Relaxed structures: Mg14NiSn

One point defect at a time was put into Mg14NiSn: Ni-on-Mg antisite (next to 10 Mg, 1 Ni and 1 Sn); C interstitial. The perfect cell has 32 atoms. Its lattice was held, and the atoms relaxed.

Mg14NiSn (P-6m2), relaxed in r2SCAN:
{"group": "P-6m2", "cell": {"a": 6.255, "c": 9.991}, "sites": [["Mg", "2i", "2/3", "1/3", 0.2528], ["Mg", "3j", 0.5026, 0.0052, 0], ["Mg", "3k", 0.002, 0.501, 0.5], ["Mg", "6n", 0.1621, 0.3242, 0.2366], ["Ni", "1a", 0, 0, 0], ["Sn", "1b", 0, 0, 0.5]]}

A neutral Ni-on-Mg antisite (next to 10 Mg, 1 Ni and 1 Sn) in Mg14NiSn (P-6m2), 32-atom cell, relaxed in r2SCAN:
32
Lattice="6.2547 0 0 -3.1273 5.4167 0 0 0 19.983" pbc="T T T"
Mg 1.376 1.139 0.262
Mg 2.829 3.655 0.262
Mg -1.313 2.669 2.297
Mg 0.159 5.22 2.297
Mg -3.067 5.382 2.565
Ni 1.578 2.7 2.654
Mg 1.669 0.903 4.834
Mg 3.18 3.519 4.834
Sn 0.104 3.551 4.853
Mg 4.758 0.864 4.982
Mg -3.051 5.372 7.378
Mg -1.461 2.699 7.548
Mg 1.586 2.696 7.521
Mg 0.06 5.332 7.548
Mg 1.563 0.879 9.943
Mg 4.741 0.874 9.947
Ni 0.03 3.594 9.93
Mg 3.148 3.623 9.943
Mg 1.519 2.734 12.338
Mg -1.53 2.733 12.351
Mg -0.005 5.376 12.351
Mg 6.248 0.004 12.513
Mg 1.527 0.931 15.027
Mg 4.638 0.933 15.036
Sn -0.037 3.633 14.988
Mg 3.085 3.629 15.027
Mg 6.182 0.042 17.568
Mg 3.004 0.004 17.701
Mg 1.434 2.783 17.676
Mg 4.626 2.813 17.701
Ni -0.024 3.625 19.902
Mg 4.607 0.951 19.952

A neutral Ni-on-Mg antisite (next to 10 Mg, 1 Ni and 1 Sn) in Mg14NiSn (P-6m2), 32-atom cell, relaxed in PBEsol:
32
Lattice="6.2358 0 0 -3.1179 5.4004 0 0 0 20.0121" pbc="T T T"
Mg 1.361 1.145 0.279
Mg 2.807 3.649 0.279
Mg -1.296 2.659 2.286
Mg 0.167 5.193 2.286
Mg -3.059 5.366 2.579
Ni 1.549 2.706 2.656
Mg 1.673 0.9 4.83
Mg 3.175 3.502 4.83
Sn 0.108 3.538 4.853
Mg 4.743 0.862 4.992
Mg -3.035 5.353 7.376
Mg 1.585 2.685 7.529
Mg -1.45 2.691 7.568
Mg 0.063 5.311 7.568
Ni 0.042 3.576 9.933
Mg 1.553 0.879 9.954
Mg 4.73 0.87 9.96
Mg 3.133 3.616 9.954
Mg 1.514 2.726 12.349
Mg -1.523 2.726 12.357
Mg -0.004 5.357 12.357
Mg 6.231 0.003 12.54
Sn -0.039 3.623 15.008
Mg 1.525 0.93 15.053
Mg 4.62 0.933 15.059
Mg 3.075 3.615 15.053
Mg 6.158 0.045 17.589
Mg 2.988 0.003 17.741
Mg 1.426 2.777 17.715
Mg 4.609 2.811 17.741
Ni -0.013 3.608 19.938
Mg 4.59 0.95 19.979

A neutral C interstitial in Mg14NiSn (P-6m2), 32-atom cell, relaxed in r2SCAN (doubtful: the cells may differ in a second way, such as a distortion that only some of them made, so their differences needn't come from the stated change):
33
Lattice="6.2547 0 0 -3.1273 5.4167 0 0 0 19.983" pbc="T T T"
Mg -0.873 3.107 2.311
Mg 3.774 0.338 2.351
Mg 0.653 0.377 2.438
Mg 2.18 3.099 2.351
Sn 0.638 3.979 4.796
Mg 5.355 1.291 4.992
Mg 3.795 3.992 4.992
Mg 2.233 1.289 5.081
C 0.639 0.369 6.251
Mg 2.153 4.854 7.353
Mg 0.579 2.152 7.519
Mg -0.975 4.842 7.519
Mg 3.839 2.216 7.783
Mg 3.668 0.234 9.94
Ni -0.869 3.109 9.917
Mg 2.037 3.06 9.94
Mg 0.51 0.294 9.964
Mg 3.778 2.181 12.239
Mg 0.523 2.16 12.329
Mg -0.995 4.79 12.329
Mg 2.139 4.846 12.525
Mg 2.183 1.26 14.897
Mg 5.287 1.275 14.982
Mg 3.748 3.941 14.982
Sn 0.592 3.953 14.984
Mg 0.629 0.363 17.422
Mg 3.75 0.318 17.576
Mg -0.894 3.095 17.604
Mg 2.15 3.089 17.576
Mg 5.334 1.234 19.94
Mg 2.168 1.252 19.94
Ni 0.66 3.992 19.925
Mg 3.735 4.002 19.94

A neutral C interstitial in Mg14NiSn (P-6m2), 32-atom cell, relaxed in PBEsol (doubtful: the cells may differ in a second way, such as a distortion that only some of them made, so their differences needn't come from the stated change):
33
Lattice="6.2358 0 0 -3.1179 5.4004 0 0 0 20.0121" pbc="T T T"
Mg 3.764 0.338 2.348
Mg -0.866 3.1 2.3
Mg 2.174 3.091 2.348
Mg 0.652 0.377 2.454
Sn 0.636 3.967 4.801
Mg 5.335 1.291 5.001
Mg 3.785 3.975 5.001
Mg 2.233 1.289 5.093
C 0.638 0.368 6.269
Mg 2.137 4.834 7.369
Mg 0.573 2.152 7.543
Mg -0.968 4.821 7.543
Mg 3.824 2.208 7.791
Ni -0.864 3.102 9.929
Mg 3.658 0.233 9.956
Mg 0.505 0.291 9.977
Mg 2.03 3.051 9.956
Mg 0.52 2.154 12.34
Mg 3.766 2.174 12.253
Mg -0.992 4.774 12.34
Mg 2.133 4.832 12.543
Mg 2.176 1.257 14.913
Mg 5.27 1.272 15
Sn 0.59 3.941 15.005
Mg 3.736 3.928 15
Mg 0.628 0.363 17.436
Mg 3.739 0.316 17.604
Mg -0.887 3.088 17.64
Mg 2.144 3.08 17.604
Mg 2.156 1.245 19.97
Mg 5.313 1.22 19.968
Ni 0.676 3.991 19.956
Mg 3.714 3.991 19.968
